Relaxed structures: ScGaAl2N4

In ScGaAl2N4, every Ga atom was replaced by B, Y or In. Each began in the structure of ScGaAl2N4, and the atoms and the lattice relaxed within its symmetry.

ScGaAl2N4 (Pm), relaxed in PW91 (SIESTA):
{"group": "Pm", "cell": {"a": 5.212, "b": 3.25, "c": 5.644, "beta": 90.15}, "sites": [["Al", "1a", 0.9989, 0, 0.9953], ["Al", "1b", 0.9966, 0.5, 0.5037], ["Ga", "1b", 0.4988, 0.5, 0.8337], ["N", "1a", 0.0943, 0, 0.3319], ["N", "1a", 0.6323, 0, 0.9873], ["N", "1b", 0.1143, 0.5, 0.8337], ["N", "1b", 0.6331, 0.5, 0.5137], ["Sc", "1a", 0.5045, 0, 0.334]]}

ScBAl2N4 (Pm), unstable to distortion according to a learned potential, relaxed in PBEsol (Quantum ESPRESSO):
{"group": "Pm", "cell": {"a": 4.687, "b": 3.059, "c": 5.548, "beta": 90.12}, "sites": [["Al", "1a", 0.0101, 0, 0.9862], ["Al", "1b", 0.0059, 0.5, 0.5202], ["B", "1b", 0.4911, 0.5, 0.8206], ["N", "1a", 0.0703, 0, 0.3277], ["N", "1a", 0.6057, 0, 0.9551], ["N", "1b", 0.1594, 0.5, 0.8332], ["N", "1b", 0.6036, 0.5, 0.5607], ["Sc", "1a", 0.5266, 0, 0.3297]]}

ScBAl2N4 (Pm), unstable to distortion according to a learned potential, relaxed in PW91 (SIESTA):
{"group": "Pm", "cell": {"a": 4.756, "b": 3.088, "c": 5.569, "beta": 90.05}, "sites": [["Al", "1a", 0.0094, 0, 0.9858], ["Al", "1b", 0.004, 0.5, 0.5199], ["B", "1b", 0.4913, 0.5, 0.8203], ["N", "1a", 0.0724, 0, 0.3284], ["N", "1a", 0.6072, 0, 0.956], ["N", "1b", 0.1596, 0.5, 0.8332], ["N", "1b", 0.6054, 0.5, 0.5594], ["Sc", "1a", 0.5235, 0, 0.3304]]}

ScYAl2N4 (Pm), relaxed in PBEsol (Quantum ESPRESSO):
{"group": "Pm", "cell": {"a": 5.284, "b": 3.387, "c": 5.876, "beta": 90.16}, "sites": [["Al", "1a", 0.9945, 0, 0.0059], ["Al", "1b", 0.997, 0.5, 0.4945], ["N", "1a", 0.1024, 0, 0.3345], ["N", "1a", 0.6424, 0, 0.0165], ["N", "1b", 0.0726, 0.5, 0.833], ["N", "1b", 0.6418, 0.5, 0.4833], ["Sc", "1a", 0.5121, 0, 0.3334], ["Y", "1b", 0.51, 0.5, 0.8321]]}

ScYAl2N4 (Pm), relaxed in PW91 (SIESTA):
{"group": "Pm", "cell": {"a": 5.359, "b": 3.414, "c": 5.923, "beta": 90.14}, "sites": [["Al", "1a", 0.9935, 0, 0.0058], ["Al", "1b", 0.9959, 0.5, 0.4945], ["N", "1a", 0.104, 0, 0.3343], ["N", "1a", 0.6428, 0, 0.0164], ["N", "1b", 0.075, 0.5, 0.8331], ["N", "1b", 0.6418, 0.5, 0.4836], ["Sc", "1a", 0.511, 0, 0.3333], ["Y", "1b", 0.5089, 0.5, 0.8323]]}

ScInAl2N4 (Pm), relaxed in PBEsol (Quantum ESPRESSO):
{"group": "Pm", "cell": {"a": 5.389, "b": 3.296, "c": 5.655, "beta": 90.06}, "sites": [["Al", "1a", 0.9948, 0, 0.9987], ["Al", "1b", 0.9954, 0.5, 0.5031], ["In", "1b", 0.4925, 0.5, 0.1664], ["N", "1a", 0.1027, 0, 0.6671], ["N", "1a", 0.6475, 0, 0.993], ["N", "1b", 0.0909, 0.5, 0.1668], ["N", "1b", 0.6464, 0.5, 0.5074], ["Sc", "1a", 0.5025, 0, 0.6642]]}

ScInAl2N4 (Pm), relaxed in PW91 (SIESTA):
{"group": "Pm", "cell": {"a": 5.454, "b": 3.33, "c": 5.722, "beta": 90.03}, "sites": [["Al", "1a", 0.9947, 0, 0.9984], ["Al", "1b", 0.9948, 0.5, 0.5035], ["In", "1b", 0.493, 0.5, 0.1666], ["N", "1a", 0.1038, 0, 0.6672], ["N", "1a", 0.6485, 0, 0.9901], ["N", "1b", 0.0894, 0.5, 0.1671], ["N", "1b", 0.6467, 0.5, 0.5098], ["Sc", "1a", 0.5019, 0, 0.6639]]}

ScInAl2N4 (Pm), held on the lattice of ScGaAl2N4, relaxed in PBEsol (Quantum ESPRESSO):
{"group": "Pm", "cell": {"a": 5.142, "b": 3.219, "c": 5.599, "beta": 90.17}, "sites": [["Al", "1a", 0.9988, 0, 0.0016], ["Al", "1b", 0, 0.5, 0.4975], ["In", "1b", 0.494, 0.5, 0.8319], ["N", "1a", 0.1, 0, 0.3327], ["N", "1a", 0.6446, 0, 0.0075], ["N", "1b", 0.086, 0.5, 0.8325], ["N", "1b", 0.6441, 0.5, 0.4949], ["Sc", "1a", 0.5053, 0, 0.3347]]}

ScInAl2N4 (Pm), held on the lattice of ScGaAl2N4, relaxed in PW91 (SIESTA):
{"group": "Pm", "cell": {"a": 5.213, "b": 3.251, "c": 5.643, "beta": 90.15}, "sites": [["Al", "1a", 0.9982, 0, 0.0016], ["Al", "1b", 0.999, 0.5, 0.4969], ["In", "1b", 0.4939, 0.5, 0.8322], ["N", "1a", 0.1014, 0, 0.3326], ["N", "1a", 0.6462, 0, 0.01], ["N", "1b", 0.0855, 0.5, 0.8323], ["N", "1b", 0.6451, 0.5, 0.4923], ["Sc", "1a", 0.5037, 0, 0.3355]]}
